Computed properties of Ta2Re2S5Te3 (P3m1)

Ta2Re2S5Te3 was modelled from W2Re2S5Te3 (P3m1; itself made from WS2 by substitution) by replacing W by Ta.

How was it computed?
VASP relaxed the cell in r2SCAN+D3(BJ), with PBE PAW potentials (S, Te, Ta_pv, Re), a 450 eV cutoff, Gaussian smearing of 0.1 eV. That geometry also served for the hybrid HSE06+D3(BJ) (VASP).

Computing times, on virtual CPUs of a shared Intel Xeon server
Method | k-points | One run
r2SCAN+D3(BJ) (VASP) | 12×12×1 | not given
r2SCAN+D3(BJ) (GPAW) | 12×12×1 | 10 min on 8 CPUs
OFR2 (VASP) | 12×12×1 | not given
HSE06+D3(BJ) (VASP) | 12×12×1 | not given
One run is the wall time to compute the 12-atom cell from scratch, at fixed geometry with those k-points, plus any analysis of its bands, orbitals and charges, which differs between methods. HSE06+D3(BJ) (VASP) takes its exact exchange from every second k-point along each axis.

A machine-learned potential finds that this structure, once disturbed, distorts and gains at least 19 meV per atom. The formation energy's elemental references include the S8 molecule. HSE06+D3(BJ) tends to make a metal's bands too wide and its moments too large, so a GGA is often nearer to measurement. The density of states is a broadened average over interpolated bands, and can be 20% or more from the value at the Fermi level itself.

Where are the atoms?
Trigonal, P3m1 (No. 156), with a = 3.363 Å, c = 25.330 Å
S 1c (2/3, 1/3, 0.0582), 1c (2/3, 1/3, 0.1795), 1b (1/3, 2/3, 0.8171), 1c (2/3, 1/3, 0.5704), 1b (1/3, 2/3, 0.9383)
Te 1b (1/3, 2/3, 0.2986), 1b (1/3, 2/3, 0.4456), 1c (2/3, 1/3, 0.6993)
Ta 1b (1/3, 2/3, 0.1184), 1c (2/3, 1/3, 0.8782)
Re 1c (2/3, 1/3, 0.3720), 1b (1/3, 2/3, 0.6245)

What does the calculation predict?
Property | Method and value
Formation energy (eV/atom) | r2SCAN+D3(BJ) gives −0.610
Volume per atom (Å³) | r2SCAN+D3(BJ) gives 20.67
Density of states within 0.4 eV of E_F (states/eV per atom) | r2SCAN+D3(BJ) gives 0.70, HSE06+D3(BJ) gives 0.55

It has no band gap in r2SCAN+D3(BJ), and the states at the Fermi level are mainly Re d and Ta d. It has none in HSE06+D3(BJ) either.